Relaxed structures: TiTaWMo

In TiTaWMo, every Ti atom was replaced by Nb, Ag or Hf. Each began in the structure of TiTaWMo, and the atoms and the lattice relaxed within its symmetry.

TiTaWMo (Cmm2), relaxed in r2SCAN (our DFT code):
{"group": "Cmm2", "cell": {"a": 3.214, "b": 4.584, "c": 8.872}, "sites": [["Mo", "2a", 0, 0, 0.004], ["Ta", "2b", 0, 0.5, 0.7522], ["Ti", "2b", 0, 0.5, 0.2473], ["W", "2a", 0, 0, 0.4965]]}

TiTaWMo (Cmm2), relaxed in PBEsol (our DFT code):
{"group": "Cmm2", "cell": {"a": 3.184, "b": 4.549, "c": 8.833}, "sites": [["Mo", "2a", 0, 0, 0.0048], ["Ta", "2b", 0, 0.5, 0.7522], ["Ti", "2b", 0, 0.5, 0.2472], ["W", "2a", 0, 0, 0.4958]]}

TiTaWMo (Cmm2), relaxed in AM05 (VASP):
{"group": "Cmm2", "cell": {"a": 3.175, "b": 4.531, "c": 8.834}, "sites": [["Mo", "2a", 0, 0, 0.0045], ["Ta", "2b", 0, 0.5, 0.7517], ["Ti", "2b", 0, 0.5, 0.2479], ["W", "2a", 0, 0, 0.4959]]}

TiTaWMo (Cmm2), relaxed in SG4 (VASP):
{"group": "Cmm2", "cell": {"a": 3.188, "b": 4.547, "c": 8.861}, "sites": [["Mo", "2a", 0, 0, 0.0047], ["Ta", "2b", 0, 0.5, 0.7523], ["Ti", "2b", 0, 0.5, 0.2472], ["W", "2a", 0, 0, 0.4959]]}

TiTaWMo (Cmm2), relaxed in r2SCAN+SOC (our DFT code):
{"group": "Cmm2", "cell": {"a": 3.212, "b": 4.586, "c": 8.878}, "sites": [["Mo", "2a", 0, 0, 0.0038], ["Ta", "2b", 0, 0.5, 0.7522], ["Ti", "2b", 0, 0.5, 0.2471], ["W", "2a", 0, 0, 0.4969]]}

TiTaWMo (Cmm2), relaxed in HSE06 (our DFT code):
{"group": "Cmm2", "cell": {"a": 3.216, "b": 4.586, "c": 8.81}, "sites": [["Mo", "2a", 0, 0, 0.0044], ["Ta", "2b", 0, 0.5, 0.7537], ["Ti", "2b", 0, 0.5, 0.2456], ["W", "2a", 0, 0, 0.4963]]}

NbTaWMo (Cmm2), relaxed in SG4 (VASP):
{"group": "Cmm2", "cell": {"a": 3.198, "b": 4.572, "c": 8.988}, "sites": [["Mo", "2a", 0, 0, 0.9998], ["Nb", "2b", 0, 0.5, 0.2483], ["Ta", "2b", 0, 0.5, 0.7516], ["W", "2a", 0, 0, 0.5002]]}

AgTaWMo (Cmm2), relaxed in PBEsol (our DFT code):
{"group": "Cmm2", "cell": {"a": 3.218, "b": 4.376, "c": 9.227}, "sites": [["Ag", "2b", 0, 0.5, 0.2499], ["Mo", "2a", 0, 0, 0.9972], ["Ta", "2b", 0, 0.5, 0.7508], ["W", "2a", 0, 0, 0.5022]]}

AgTaWMo (Cmm2), relaxed in SG4 (VASP):
{"group": "Cmm2", "cell": {"a": 3.218, "b": 4.385, "c": 9.23}, "sites": [["Ag", "2b", 0, 0.5, 0.2498], ["Mo", "2a", 0, 0, 0.9974], ["Ta", "2b", 0, 0.5, 0.7508], ["W", "2a", 0, 0, 0.5019]]}

AgTaWMo (Cmm2), relaxed in r2SCAN+SOC (our DFT code):
{"group": "Cmm2", "cell": {"a": 3.221, "b": 4.422, "c": 9.315}, "sites": [["Ag", "2b", 0, 0.5, 0.25], ["Mo", "2a", 0, 0, 0.9959], ["Ta", "2b", 0, 0.5, 0.7505], ["W", "2a", 0, 0, 0.5035]]}

AgTaWMo (Cmm2), relaxed in HSE06 (our DFT code):
{"group": "Cmm2", "cell": {"a": 3.198, "b": 4.421, "c": 9.359}, "sites": [["Ag", "2b", 0, 0.5, 0.2498], ["Mo", "2a", 0, 0, 0.9953], ["Ta", "2b", 0, 0.5, 0.7509], ["W", "2a", 0, 0, 0.504]]}

HfTaWMo (Cmm2), relaxed in PBEsol (our DFT code):
{"group": "Cmm2", "cell": {"a": 3.236, "b": 4.691, "c": 8.99}, "sites": [["Hf", "2b", 0, 0.5, 0.2476], ["Mo", "2a", 0, 0, 0.9924], ["Ta", "2b", 0, 0.5, 0.7523], ["W", "2a", 0, 0, 0.5077]]}

HfTaWMo (Cmm2), relaxed in AM05 (VASP):
{"group": "Cmm2", "cell": {"a": 3.229, "b": 4.678, "c": 8.965}, "sites": [["Hf", "2b", 0, 0.5, 0.248], ["Mo", "2a", 0, 0, 0.9926], ["Ta", "2b", 0, 0.5, 0.7518], ["W", "2a", 0, 0, 0.5076]]}

HfTaWMo (Cmm2), relaxed in SG4 (VASP):
{"group": "Cmm2", "cell": {"a": 3.242, "b": 4.692, "c": 9.004}, "sites": [["Hf", "2b", 0, 0.5, 0.2474], ["Mo", "2a", 0, 0, 0.9926], ["Ta", "2b", 0, 0.5, 0.7524], ["W", "2a", 0, 0, 0.5075]]}

HfTaWMo (Cmm2), relaxed in r2SCAN+SOC (our DFT code):
{"group": "Cmm2", "cell": {"a": 3.27, "b": 4.723, "c": 9.028}, "sites": [["Hf", "2b", 0, 0.5, 0.2474], ["Mo", "2a", 0, 0, 0.9919], ["Ta", "2b", 0, 0.5, 0.7524], ["W", "2a", 0, 0, 0.5083]]}

HfTaWMo (Cmm2), relaxed in HSE06 (our DFT code):
{"group": "Cmm2", "cell": {"a": 3.266, "b": 4.744, "c": 8.99}, "sites": [["Hf", "2b", 0, 0.5, 0.2464], ["Mo", "2a", 0, 0, 0.9911], ["Ta", "2b", 0, 0.5, 0.7535], ["W", "2a", 0, 0, 0.5089]]}

HfTaWMo (Cmm2), relaxed in LDA (SIESTA):
{"group": "Cmm2", "cell": {"a": 3.211, "b": 4.654, "c": 8.911}, "sites": [["Hf", "2b", 0, 0.5, 0.2477], ["Mo", "2a", 0, 0, 0.9933], ["Ta", "2b", 0, 0.5, 0.7521], ["W", "2a", 0, 0, 0.5069]]}

HfTaWMo (Cmm2), held on the lattice of TiTaWMo, relaxed in r2SCAN (our DFT code):
{"group": "Cmm2", "cell": {"a": 3.214, "b": 4.585, "c": 8.871}, "sites": [["Hf", "2b", 0, 0.5, 0.2474], ["Mo", "2a", 0, 0, 0.9937], ["Ta", "2b", 0, 0.5, 0.7524], ["W", "2a", 0, 0, 0.5065]]}

HfTaWMo (Cmm2), held on the lattice of TiTaWMo, relaxed in PBEsol (our DFT code):
{"group": "Cmm2", "cell": {"a": 3.184, "b": 4.549, "c": 8.833}, "sites": [["Hf", "2b", 0, 0.5, 0.2473], ["Mo", "2a", 0, 0, 0.9944], ["Ta", "2b", 0, 0.5, 0.7524], ["W", "2a", 0, 0, 0.5059]]}

HfTaWMo (Cmm2), held on the lattice of TiTaWMo, relaxed in SG4 (VASP):
{"group": "Cmm2", "cell": {"a": 3.188, "b": 4.548, "c": 8.86}, "sites": [["Hf", "2b", 0, 0.5, 0.2472], ["Mo", "2a", 0, 0, 0.9945], ["Ta", "2b", 0, 0.5, 0.7526], ["W", "2a", 0, 0, 0.5057]]}

HfTaWMo (Cmm2), held on the lattice of TiTaWMo, relaxed in r2SCAN+SOC (our DFT code):
{"group": "Cmm2", "cell": {"a": 3.212, "b": 4.586, "c": 8.878}, "sites": [["Hf", "2b", 0, 0.5, 0.2472], ["Mo", "2a", 0, 0, 0.9938], ["Ta", "2b", 0, 0.5, 0.7525], ["W", "2a", 0, 0, 0.5066]]}

HfTaWMo (Cmm2), held on the lattice of TiTaWMo, relaxed in HSE06 (our DFT code):
{"group": "Cmm2", "cell": {"a": 3.216, "b": 4.587, "c": 8.81}, "sites": [["Hf", "2b", 0, 0.5, 0.2463], ["Mo", "2a", 0, 0, 0.9933], ["Ta", "2b", 0, 0.5, 0.7535], ["W", "2a", 0, 0, 0.5069]]}
